Relaxed structures: Ta4Ni3

In Ta4Ni3, every Ta atom was replaced by Ti, V, Hf or W. Each began in the structure of Ta4Ni3, and the atoms and the lattice relaxed within its symmetry.

Ta4Ni3 (P6/mmm), relaxed in PBEsol (our DFT code):
{"group": "P6/mmm", "cell": {"a": 4.837, "c": 4.955}, "sites": [["Ni", "3g", 0, 0.5, 0.5], ["Ta", "2c", "1/3", "2/3", 0], ["Ta", "2e", 0, 0, 0.247]]}

Ta4Ni3 (P6/mmm), relaxed in LDA (VASP):
{"group": "P6/mmm", "cell": {"a": 4.801, "c": 4.925}, "sites": [["Ni", "3g", 0, 0.5, 0.5], ["Ta", "2c", "1/3", "2/3", 0], ["Ta", "2e", 0, 0, 0.2473]]}

Ta4Ni3 (P6/mmm), relaxed in BEEF-vdW (VASP):
{"group": "P6/mmm", "cell": {"a": 4.905, "c": 5.034}, "sites": [["Ni", "3g", 0, 0.5, 0.5], ["Ta", "2c", "1/3", "2/3", 0], ["Ta", "2e", 0, 0, 0.2461]]}

Ta4Ni3 (P6/mmm), relaxed in r2SCAN+rVV10 (our DFT code):
{"group": "P6/mmm", "cell": {"a": 4.848, "c": 4.96}, "sites": [["Ni", "3g", 0, 0.5, 0.5], ["Ta", "2c", "1/3", "2/3", 0], ["Ta", "2e", 0, 0, 0.2469]]}

Ta4Ni3 (P6/mmm), relaxed in HSE06 (our DFT code):
{"group": "P6/mmm", "cell": {"a": 4.868, "c": 4.974}, "sites": [["Ni", "3g", 0, 0.5, 0.5], ["Ta", "2c", "1/3", "2/3", 0], ["Ta", "2e", 0, 0, 0.2462]]}

Ti4Ni3 (P6/mmm), relaxed in PBEsol (our DFT code):
{"group": "P6/mmm", "cell": {"a": 4.772, "c": 4.718}, "sites": [["Ni", "3g", 0, 0.5, 0.5], ["Ti", "2c", "1/3", "2/3", 0], ["Ti", "2e", 0, 0, 0.2477]]}

Ti4Ni3 (P6/mmm), relaxed in LDA (VASP):
{"group": "P6/mmm", "cell": {"a": 4.726, "c": 4.656}, "sites": [["Ni", "3g", 0, 0.5, 0.5], ["Ti", "2c", "1/3", "2/3", 0], ["Ti", "2e", 0, 0, 0.2475]]}

Ti4Ni3 (P6/mmm), relaxed in BEEF-vdW (VASP):
{"group": "P6/mmm", "cell": {"a": 4.843, "c": 4.806}, "sites": [["Ni", "3g", 0, 0.5, 0.5], ["Ti", "2c", "1/3", "2/3", 0], ["Ti", "2e", 0, 0, 0.2461]]}

Ti4Ni3 (P6/mmm), relaxed in r2SCAN+rVV10 (our DFT code):
{"group": "P6/mmm", "cell": {"a": 4.787, "c": 4.743}, "sites": [["Ni", "3g", 0, 0.5, 0.5], ["Ti", "2c", "1/3", "2/3", 0], ["Ti", "2e", 0, 0, 0.2481]]}

V4Ni3 (P6/mmm), relaxed in PBEsol (our DFT code):
{"group": "P6/mmm", "cell": {"a": 4.617, "c": 4.457}, "sites": [["Ni", "3g", 0, 0.5, 0.5], ["V", "2c", "1/3", "2/3", 0], ["V", "2e", 0, 0, 0.2355]]}

V4Ni3 (P6/mmm), relaxed in LDA (VASP):
{"group": "P6/mmm", "cell": {"a": 4.577, "c": 4.416}, "sites": [["Ni", "3g", 0, 0.5, 0.5], ["V", "2c", "1/3", "2/3", 0], ["V", "2e", 0, 0, 0.2359]]}

V4Ni3 (P6/mmm), relaxed in BEEF-vdW (VASP):
{"group": "P6/mmm", "cell": {"a": 4.681, "c": 4.541}, "sites": [["Ni", "3g", 0, 0.5, 0.5], ["V", "2c", "1/3", "2/3", 0], ["V", "2e", 0, 0, 0.2359]]}

V4Ni3 (P6/mmm), relaxed in r2SCAN+rVV10 (our DFT code):
{"group": "P6/mmm", "cell": {"a": 4.623, "c": 4.469}, "sites": [["Ni", "3g", 0, 0.5, 0.5], ["V", "2c", "1/3", "2/3", 0], ["V", "2e", 0, 0, 0.2354]]}

Hf4Ni3 (P6/mmm), unstable to distortion according to a learned potential, relaxed in PBEsol (our DFT code):
{"group": "P6/mmm", "cell": {"a": 4.967, "c": 5.209}, "sites": [["Hf", "2c", "1/3", "2/3", 0], ["Hf", "2e", 0, 0, 0.2532], ["Ni", "3g", 0, 0.5, 0.5]]}

Hf4Ni3 (P6/mmm), unstable to distortion according to a learned potential, relaxed in LDA (VASP):
{"group": "P6/mmm", "cell": {"a": 4.914, "c": 5.145}, "sites": [["Hf", "2c", "1/3", "2/3", 0], ["Hf", "2e", 0, 0, 0.2535], ["Ni", "3g", 0, 0.5, 0.5]]}

Hf4Ni3 (P6/mmm), unstable to distortion according to a learned potential, relaxed in BEEF-vdW (VASP):
{"group": "P6/mmm", "cell": {"a": 5.048, "c": 5.305}, "sites": [["Hf", "2c", "1/3", "2/3", 0], ["Hf", "2e", 0, 0, 0.2514], ["Ni", "3g", 0, 0.5, 0.5]]}

Hf4Ni3 (P6/mmm), unstable to distortion according to a learned potential, relaxed in r2SCAN+rVV10 (our DFT code):
{"group": "P6/mmm", "cell": {"a": 4.98, "c": 5.23}, "sites": [["Hf", "2c", "1/3", "2/3", 0], ["Hf", "2e", 0, 0, 0.254], ["Ni", "3g", 0, 0.5, 0.5]]}

W4Ni3 (P6/mmm), relaxed in PBEsol (our DFT code):
{"group": "P6/mmm", "cell": {"a": 4.71, "c": 4.838}, "sites": [["Ni", "3g", 0, 0.5, 0.5], ["W", "2c", "1/3", "2/3", 0], ["W", "2e", 0, 0, 0.2447]]}

W4Ni3 (P6/mmm), relaxed in LDA (VASP):
{"group": "P6/mmm", "cell": {"a": 4.681, "c": 4.782}, "sites": [["Ni", "3g", 0, 0.5, 0.5], ["W", "2c", "1/3", "2/3", 0], ["W", "2e", 0, 0, 0.2433]]}

W4Ni3 (P6/mmm), relaxed in BEEF-vdW (VASP):
{"group": "P6/mmm", "cell": {"a": 4.767, "c": 4.915}, "sites": [["Ni", "3g", 0, 0.5, 0.5], ["W", "2c", "1/3", "2/3", 0], ["W", "2e", 0, 0, 0.2445]]}

W4Ni3 (P6/mmm), relaxed in r2SCAN+rVV10 (our DFT code):
{"group": "P6/mmm", "cell": {"a": 4.714, "c": 4.841}, "sites": [["Ni", "3g", 0, 0.5, 0.5], ["W", "2c", "1/3", "2/3", 0], ["W", "2e", 0, 0, 0.2449]]}

W4Ni3 (P6/mmm), relaxed in HSE06 (our DFT code):
{"group": "P6/mmm", "cell": {"a": 4.719, "c": 4.832}, "sites": [["Ni", "3g", 0, 0.5, 0.5], ["W", "2c", "1/3", "2/3", 0], ["W", "2e", 0, 0, 0.2437]]}

Hf4Ni3 (P6/mmm), held on the lattice of Ta4Ni3, relaxed in r2SCAN (our DFT code):
{"group": "P6/mmm", "cell": {"a": 4.863, "c": 4.974}, "sites": [["Hf", "2c", "1/3", "2/3", 0], ["Hf", "2e", 0, 0, 0.2536], ["Ni", "3g", 0, 0.5, 0.5]]}

Hf4Ni3 (P6/mmm), held on the lattice of Ta4Ni3, relaxed in PBEsol (our DFT code):
{"group": "P6/mmm", "cell": {"a": 4.837, "c": 4.955}, "sites": [["Hf", "2c", "1/3", "2/3", 0], ["Hf", "2e", 0, 0, 0.2528], ["Ni", "3g", 0, 0.5, 0.5]]}

Hf4Ni3 (P6/mmm), held on the lattice of Ta4Ni3, relaxed in LDA (VASP):
{"group": "P6/mmm", "cell": {"a": 4.801, "c": 4.925}, "sites": [["Hf", "2c", "1/3", "2/3", 0], ["Hf", "2e", 0, 0, 0.2531], ["Ni", "3g", 0, 0.5, 0.5]]}

Hf4Ni3 (P6/mmm), held on the lattice of Ta4Ni3, relaxed in BEEF-vdW (VASP):
{"group": "P6/mmm", "cell": {"a": 4.905, "c": 5.034}, "sites": [["Hf", "2c", "1/3", "2/3", 0], ["Hf", "2e", 0, 0, 0.2517], ["Ni", "3g", 0, 0.5, 0.5]]}

Hf4Ni3 (P6/mmm), held on the lattice of Ta4Ni3, relaxed in r2SCAN+rVV10 (our DFT code):
{"group": "P6/mmm", "cell": {"a": 4.848, "c": 4.96}, "sites": [["Hf", "2c", "1/3", "2/3", 0], ["Hf", "2e", 0, 0, 0.2537], ["Ni", "3g", 0, 0.5, 0.5]]}
